Relaxed structures: W2TiReS8

A uniaxial stress strained W2TiReS8 along [11-20]. Positive strain is tensile. The atoms and the rest of the lattice relaxed, so that the only stress is the imposed one.

W2TiReS8 (P3m1), -2% uniaxial strain along [11-20], spin-polarized, relaxed in PBE+D3(BJ) (GPAW):
{"group": "Cm", "cell": {"a": 5.572, "b": 3.133, "c": 23.75, "beta": 90.02}, "sites": [["Re", "2a", 0.4997, 0.5, 0.3721], ["S", "2a", 0.0024, 0, 0.5566], ["S", "2a", 0.0026, 0, 0.6887], ["S", "2a", 0.0026, 0, 0.1939], ["S", "2a", 0.0029, 0, 0.0643], ["S", "2a", 0.3301, 0, 0.3076], ["S", "2a", 0.3302, 0, 0.436], ["S", "2a", 0.3312, 0, 0.8106], ["S", "2a", 0.3314, 0, 0.9426], ["Ti", "2a", 0.333, 0, 0.1285], ["W", "2a", 0.3342, 0, 0.6226], ["W", "2a", 0.4995, 0.5, 0.8766]]}

W2TiReS8 (P3m1), -1% uniaxial strain along [11-20], spin-polarized, relaxed in PBE+D3(BJ) (GPAW):
{"group": "Cm", "cell": {"a": 5.555, "b": 3.165, "c": 23.723, "beta": 90.01}, "sites": [["Re", "2a", 0.4999, 0.5, 0.3721], ["S", "2a", 0.0012, 0, 0.5566], ["S", "2a", 0.0012, 0, 0.6885], ["S", "2a", 0.0015, 0, 0.1939], ["S", "2a", 0.0016, 0, 0.0644], ["S", "2a", 0.3317, 0, 0.3078], ["S", "2a", 0.3318, 0, 0.4357], ["S", "2a", 0.3321, 0, 0.8107], ["S", "2a", 0.3322, 0, 0.9426], ["Ti", "2a", 0.3333, 0, 0.1285], ["W", "2a", 0.3337, 0, 0.6225], ["W", "2a", 0.4996, 0.5, 0.8766]]}

W2TiReS8 (P3m1), +1% uniaxial strain along [11-20], spin-polarized, relaxed in PBE+D3(BJ) (GPAW):
{"group": "Cm", "cell": {"a": 5.516, "b": 3.229, "c": 23.677, "beta": 90.02}, "sites": [["Re", "2a", 0.4999, 0.5, 0.3722], ["S", "2a", 0.0012, 0, 0.5569], ["S", "2a", 0.0014, 0, 0.6884], ["S", "2a", 0.0014, 0, 0.1937], ["S", "2a", 0.0015, 0, 0.0645], ["S", "2a", 0.1648, 0.5, 0.3082], ["S", "2a", 0.1649, 0.5, 0.4353], ["S", "2a", 0.1656, 0.5, 0.8108], ["S", "2a", 0.1658, 0.5, 0.9423], ["Ti", "2a", 0.1664, 0.5, 0.1284], ["W", "2a", 0.1671, 0.5, 0.6226], ["W", "2a", 0.4999, 0.5, 0.8765]]}

W2TiReS8 (P3m1), +2% uniaxial strain along [11-20], spin-polarized, relaxed in PBE+D3(BJ) (GPAW):
{"group": "Cm", "cell": {"a": 5.497, "b": 3.261, "c": 23.652, "beta": 90.04}, "sites": [["Re", "2a", 0.4988, 0.5, 0.3723], ["S", "2a", 0.0029, 0, 0.557], ["S", "2a", 0.0033, 0, 0.6883], ["S", "2a", 0.0034, 0, 0.1936], ["S", "2a", 0.0039, 0, 0.0645], ["S", "2a", 0.162, 0.5, 0.3085], ["S", "2a", 0.1623, 0.5, 0.4352], ["S", "2a", 0.1643, 0.5, 0.8109], ["S", "2a", 0.1647, 0.5, 0.9422], ["Ti", "2a", 0.1669, 0.5, 0.1284], ["W", "2a", 0.1681, 0.5, 0.6226], ["W", "2a", 0.4995, 0.5, 0.8765]]}

W2TiReS8 (P3m1), +2% uniaxial strain along [11-20], other dimensions held, spin-polarized, relaxed in PBE+D3(BJ) (GPAW):
{"group": "Cm", "cell": {"a": 5.537, "b": 3.261, "c": 23.698, "beta": 90.0}, "sites": [["Re", "2a", 0.4992, 0.5, 0.6278], ["S", "2a", 0.0022, 0, 0.3119], ["S", "2a", 0.0022, 0, 0.4427], ["S", "2a", 0.0024, 0, 0.8066], ["S", "2a", 0.0029, 0, 0.9352], ["S", "2a", 0.1634, 0.5, 0.5652], ["S", "2a", 0.1635, 0.5, 0.6912], ["S", "2a", 0.1651, 0.5, 0.1888], ["S", "2a", 0.1651, 0.5, 0.0581], ["Ti", "2a", 0.1669, 0.5, 0.8715], ["W", "2a", 0.1676, 0.5, 0.3774], ["W", "2a", 0.4996, 0.5, 0.1235]]}
